Relaxed structures: SrMn2Ge2

In SrMn2Ge2, a fraction x of the Ge atoms was replaced by Si. Every composition used one cell of 10 atoms with 4 of these sites, and the atoms and the lattice relaxed.

SrMn2Ge2 (Fmmm), spin-polarized, relaxed in r2SCAN (our DFT code):
{"group": "Fmmm", "cell": {"a": 6.131, "b": 6.134, "c": 11.126}, "sites": [["Ge", "8i", 0, 0, 0.3748], ["Mn", "8f", 0.25, 0.25, 0.25], ["Sr", "4a", 0, 0, 0]]}

SrMn2Ge2 (Fmmm), spin-polarized, relaxed in PBEsol (our DFT code) (doubtful: it relaxed to a cell whose proportions differ from the given one's by over 8%):
{"group": "Fmmm", "cell": {"a": 5.676, "b": 5.677, "c": 11.208}, "sites": [["Ge", "8i", 0, 0, 0.3681], ["Mn", "8f", 0.25, 0.25, 0.25], ["Sr", "4a", 0, 0, 0]]}

SrMn2Ge2 (Fmmm), spin-polarized, relaxed in HSE06 (our DFT code):
{"group": "Fmmm", "cell": {"a": 6.203, "b": 6.208, "c": 11.222}, "sites": [["Ge", "8i", 0, 0, 0.382], ["Mn", "8f", 0.25, 0.25, 0.25], ["Sr", "4a", 0, 0, 0]]}

SrMn2Ge2 (Fmmm), spin-polarized, relaxed in AM05 (SIESTA) (doubtful: it relaxed to a cell whose proportions differ from the given one's by over 8%):
{"group": "Fmmm", "cell": {"a": 5.683, "b": 5.685, "c": 11.201}, "sites": [["Ge", "8i", 0, 0, 0.3695], ["Mn", "8f", 0.25, 0.25, 0.25], ["Sr", "4a", 0, 0, 0]]}

Sr2Mn4SiGe3 (Amm2), spin-polarized, relaxed in PBEsol (our DFT code) (doubtful: it relaxed to a cell whose proportions differ from the given one's by over 8%):
{"group": "Amm2", "cell": {"a": 5.673, "b": 5.667, "c": 11.06}, "sites": [["Ge", "2a", 0, 0, 0.3766], ["Ge", "2b", 0.5, 0, 0.1376], ["Ge", "2b", 0.5, 0, 0.8611], ["Mn", "8f", 0.2365, 0.2484, 0.7485], ["Si", "2a", 0, 0, 0.63], ["Sr", "2a", 0, 0, 0.0002], ["Sr", "2b", 0.5, 0, 0.5003]]}

SrMn2SiGe (Cmcm), spin-polarized, relaxed in PBEsol (our DFT code) (doubtful: it relaxed to a cell whose proportions differ from the given one's by over 8%):
{"group": "Cmcm", "cell": {"a": 5.654, "b": 10.959, "c": 5.651}, "sites": [["Ge", "4c", 0, 0.1199, 0.25], ["Mn", "8e", 0.2447, 0.5, 0], ["Si", "4c", 0, 0.3862, 0.25], ["Sr", "4c", 0, 0.2497, 0.75]]}

SrMn2SiGe (Cmcm), spin-polarized, relaxed in HSE06 (our DFT code):
{"group": "Cmcm", "cell": {"a": 6.168, "b": 11.019, "c": 6.155}, "sites": [["Ge", "4c", 0, 0.1341, 0.25], ["Mn", "8e", 0.2437, 0.5, 0], ["Si", "4c", 0, 0.3672, 0.25], ["Sr", "4c", 0, 0.2494, 0.75]]}

SrMn2SiGe (Cmcm), spin-polarized, relaxed in AM05 (SIESTA):
{"group": "Cmcm", "cell": {"a": 5.66, "b": 10.922, "c": 5.658}, "sites": [["Ge", "4c", 0, 0.122, 0.25], ["Mn", "8e", 0.2448, 0.5, 0], ["Si", "4c", 0, 0.3855, 0.25], ["Sr", "4c", 0, 0.2497, 0.75]]}

SrMn2Si2 (Fmmm), spin-polarized, relaxed in r2SCAN (our DFT code):
{"group": "Fmmm", "cell": {"a": 6.042, "b": 6.047, "c": 10.736}, "sites": [["Mn", "8f", 0.25, 0.25, 0.25], ["Si", "8i", 0, 0, 0.3796], ["Sr", "4a", 0, 0, 0]]}

SrMn2Si2 (Fmmm), spin-polarized, relaxed in PBEsol (our DFT code):
{"group": "Fmmm", "cell": {"a": 5.621, "b": 5.622, "c": 10.746}, "sites": [["Mn", "8f", 0.25, 0.25, 0.25], ["Si", "8i", 0, 0, 0.3656], ["Sr", "4a", 0, 0, 0]]}

SrMn2Si2 (Fmmm), spin-polarized, relaxed in HSE06 (our DFT code):
{"group": "Fmmm", "cell": {"a": 6.123, "b": 6.126, "c": 10.853}, "sites": [["Mn", "8f", 0.25, 0.25, 0.25], ["Si", "8i", 0, 0, 0.3854], ["Sr", "4a", 0, 0, 0]]}

SrMn2Si2 (Fmmm), spin-polarized, relaxed in AM05 (SIESTA):
{"group": "Fmmm", "cell": {"a": 5.624, "b": 5.627, "c": 10.689}, "sites": [["Mn", "8f", 0.25, 0.25, 0.25], ["Si", "8i", 0, 0, 0.3673], ["Sr", "4a", 0, 0, 0]]}
